Relaxed structures: CuInS2

Films of CuInS2 with (100) faces were cut to different thicknesses. Each has the bulk's composition, and bare surfaces. Indices refer to the conventional cell of the ordered crystal (Pnma). The in-plane lattice was held at the bulk's, and all atoms relaxed.

CuInS2 (Pnma), relaxed in PBEsol:
{"group": "Pnma", "cell": {"a": 12.808, "b": 3.819, "c": 6.268}, "sites": [["Cu", "4c", 0.0541, 0.25, 0.0777], ["In", "4c", 0.1406, 0.75, 0.524], ["S", "4c", 0.033, 0.25, 0.7295], ["S", "4c", 0.1993, 0.25, 0.2717]]}

CuInS2 (Pnma), relaxed in r2SCAN:
{"group": "Pnma", "cell": {"a": 12.885, "b": 3.836, "c": 6.323}, "sites": [["Cu", "4c", 0.0581, 0.25, 0.0712], ["In", "4c", 0.1401, 0.75, 0.5219], ["S", "4c", 0.0353, 0.25, 0.7269], ["S", "4c", 0.2008, 0.25, 0.2727]]}

The (100) surface of CuInS2 (Pnma), 6.4 Å film, relaxed in HSE06:
8
Lattice="3.8385 0 0 0 6.3234 0 0 0 18.5578" pbc="T T F"
S 2.879 1.844 6.414
Cu 2.879 6.21 7.294
In 0.96 2.653 7.863
S 2.879 4.452 8.534
S 0.96 1.29 10.024
In 2.879 5.815 10.695
Cu 0.96 3.048 11.264
S 0.96 5.006 12.144

The (100) surface of CuInS2 (Pnma), 6.4 Å film, relaxed in PBEsol:
8
Lattice="3.8193 0 0 0 6.2682 0 0 0 18.5578" pbc="T T F"
S 2.864 1.799 6.396
Cu 2.864 6.182 7.349
In 0.955 2.624 7.86
S 2.864 4.421 8.519
S 0.955 1.287 10.039
In 2.864 5.758 10.698
Cu 0.955 3.048 11.209
S 0.955 4.933 12.162

The (100) surface of CuInS2 (Pnma), 6.4 Å film, relaxed in r2SCAN:
8
Lattice="3.8362 0 0 0 6.3226 0 0 0 18.5578" pbc="T T F"
S 2.877 1.812 6.402
Cu 2.877 6.221 7.323
In 0.959 2.659 7.853
S 2.877 4.465 8.522
S 0.959 1.304 10.036
In 2.877 5.82 10.705
Cu 0.959 3.059 11.235
S 0.959 4.974 12.155

The (100) surface of CuInS2 (Pnma), 12.8 Å film, relaxed in HSE06:
16
Lattice="3.8385 0 0 0 6.3234 0 0 0 24.9602" pbc="T T F"
S 2.879 1.951 6.368
Cu 2.879 6.318 7.27
In 0.96 2.819 7.785
S 2.879 4.56 8.529
S 0.96 1.383 9.903
In 2.879 6.087 10.627
Cu 0.96 2.733 11.683
S 0.96 4.92 12.007
S 2.879 1.404 12.953
Cu 2.879 3.59 13.278
In 0.96 0.236 14.333
S 2.879 4.941 15.057
S 0.96 1.764 16.432
In 2.879 3.505 17.175
Cu 0.96 0.005 17.69
S 0.96 4.372 18.593

The (100) surface of CuInS2 (Pnma), 12.8 Å film, relaxed in PBEsol:
16
Lattice="3.8193 0 0 0 6.2682 0 0 0 24.9602" pbc="T T F"
S 2.864 1.882 6.381
Cu 2.864 0.004 7.363
In 0.955 2.774 7.807
S 2.864 4.511 8.549
S 0.955 1.421 9.966
In 2.864 6.046 10.638
Cu 0.955 2.65 11.804
S 0.955 4.834 12.056
S 2.864 1.434 12.904
Cu 2.864 3.618 13.156
In 0.955 0.222 14.322
S 2.864 4.847 14.995
S 0.955 1.757 16.411
In 2.864 3.494 17.153
Cu 0.955 6.265 17.598
S 0.955 4.386 18.579

The (100) surface of CuInS2 (Pnma), 12.8 Å film, relaxed in r2SCAN:
16
Lattice="3.8362 0 0 0 6.3226 0 0 0 24.9602" pbc="T T F"
S 2.877 1.919 6.366
Cu 2.877 0.008 7.309
In 0.959 2.828 7.781
S 2.877 4.577 8.527
S 0.959 1.432 9.932
In 2.877 6.114 10.633
Cu 0.959 2.715 11.748
S 0.959 4.891 12.02
S 2.877 1.431 12.94
Cu 2.877 3.608 13.212
In 0.959 0.208 14.327
S 2.877 4.89 15.029
S 0.959 1.746 16.433
In 2.877 3.494 17.18
Cu 0.959 6.315 17.651
S 0.959 4.403 18.594

The (100) surface of CuInS2 (Pnma), 19.2 Å film, relaxed in HSE06:
24
Lattice="3.8385 0 0 0 6.3234 0 0 0 31.3626" pbc="T T F"
S 2.879 1.924 6.343
Cu 2.879 6.29 7.244
In 0.96 2.788 7.763
S 2.879 4.532 8.502
S 0.96 1.365 9.885
In 2.879 6.064 10.593
Cu 0.96 2.677 11.713
S 0.96 4.879 11.968
S 2.879 1.366 12.908
Cu 2.879 3.533 13.331
In 0.96 0.12 14.244
S 2.879 4.915 15.084
S 0.96 1.753 16.278
In 2.879 3.282 17.118
Cu 0.96 0.372 18.031
S 0.96 4.527 18.455
S 2.879 1.717 19.395
Cu 2.879 5.838 19.649
In 0.96 2.903 20.77
S 2.879 4.526 21.477
S 0.96 1.371 22.86
In 2.879 5.949 23.6
Cu 0.96 3.128 24.119
S 0.96 5.086 25.02

The (100) surface of CuInS2 (Pnma), 19.2 Å film, relaxed in PBEsol:
24
Lattice="3.8193 0 0 0 6.2682 0 0 0 31.3626" pbc="T T F"
S 2.864 1.861 6.38
Cu 2.864 6.25 7.361
In 0.955 2.749 7.808
S 2.864 4.49 8.547
S 0.955 1.405 9.971
In 2.864 6.027 10.632
Cu 0.955 2.607 11.839
S 0.955 4.795 12.043
S 2.864 1.398 12.893
Cu 2.864 3.575 13.21
In 0.955 0.125 14.272
S 2.864 4.819 15.04
S 0.955 1.685 16.322
In 2.864 3.259 17.09
Cu 0.955 0.441 18.152
S 0.955 4.533 18.47
S 2.864 1.661 19.32
Cu 2.864 5.741 19.524
In 0.955 2.893 20.731
S 2.864 4.539 21.392
S 0.955 1.355 22.815
In 2.864 5.883 23.554
Cu 0.955 3.116 24.002
S 0.955 4.995 24.982

The (100) surface of CuInS2 (Pnma), 19.2 Å film, relaxed in r2SCAN:
24
Lattice="3.8362 0 0 0 6.3226 0 0 0 31.3626" pbc="T T F"
S 2.877 1.89 6.347
Cu 2.877 6.3 7.288
In 0.959 2.795 7.764
S 2.877 4.547 8.507
S 0.959 1.41 9.919
In 2.877 6.088 10.606
Cu 0.959 2.662 11.772
S 0.959 4.847 11.989
S 2.877 1.39 12.905
Cu 2.877 3.554 13.257
In 0.959 0.103 14.255
S 2.877 4.86 15.056
S 0.959 1.699 16.307
In 2.877 3.265 17.108
Cu 0.959 0.393 18.106
S 0.959 4.551 18.458
S 2.877 1.686 19.374
Cu 2.877 5.824 19.591
In 0.959 2.927 20.756
S 2.877 4.572 21.444
S 0.959 1.385 22.856
In 2.877 5.956 23.599
Cu 0.959 3.139 24.074
S 0.959 5.051 25.016
